ZrTa6C7 (R-3m)

The starting structure is that of TaC (Fm-3m), with 1/7 of the Ta replaced by Zr in one ordered arrangement.

The DFT code relaxed the cell in PBEsol, with the DFT code's soft PAW datasets, plane waves to 420 eV, Gaussian smearing of 0.1 eV. A copy was also relaxed with the machine-learned potential PET-OMat-S.

Computing times, on virtual CPUs of a shared Intel Xeon (Granite Rapids) server
Method | k-points | One run
PBEsol | 12×12×12 | 7.3 min on 1 CPU
PET-OMat-S | n/a | under 1 s on 1 CPU
One run is the wall time to compute the 14-atom cell from scratch, at fixed geometry with those k-points, plus any analysis of its bands, orbitals and charges, which differs between methods.

The density of states is a broadened average over interpolated bands, and can be 20% or more from the value at the Fermi level itself. The formation energy's elemental references include diamond-cubic C. The k-mesh alone can make changes of about 3% in the density of states, so its trend here is hardly resolved.

The crystal is trigonal (R-3m). Its primitive cell in POSCAR format:
ZrTa6C7
1.0
-3.1596 0 0
-1.5798 -2.7363 0
1.5798 0.9121 18.0715
C Zr Ta
7 1 6
Direct
0.3592 0.3592 0.0777
0.6408 0.6408 0.9223
0.9274 0.9274 0.7821
0.2137 0.2137 0.641
0.5 0.5 0.5
0.7863 0.7863 0.359
0.0726 0.0726 0.2179
0 0 0
0.7157 0.7157 0.1471
0.2843 0.2843 0.8529
0.5706 0.5706 0.7118
0.8568 0.8568 0.5705
0.1432 0.1432 0.4295
0.4294 0.4294 0.2882

Formation energy (eV/atom): PBEsol gives −0.734, PET-OMat-S gives −0.695
Volume per atom (Å³): PBEsol gives 11.16, PET-OMat-S gives 11.45
Bulk modulus (GPa): PBEsol gives 328, PET-OMat-S gives 295
Density of states within 0.4 eV of E_F (states/eV per atom): PBEsol gives 0.30
Shear modulus (GPa): PBEsol gives 227, PET-OMat-S gives 182

It has no band gap in PBEsol, and the states at the Fermi level are mainly Ta d and C p.

At 0 K, PBEsol finds no imaginary vibration at the zone centre.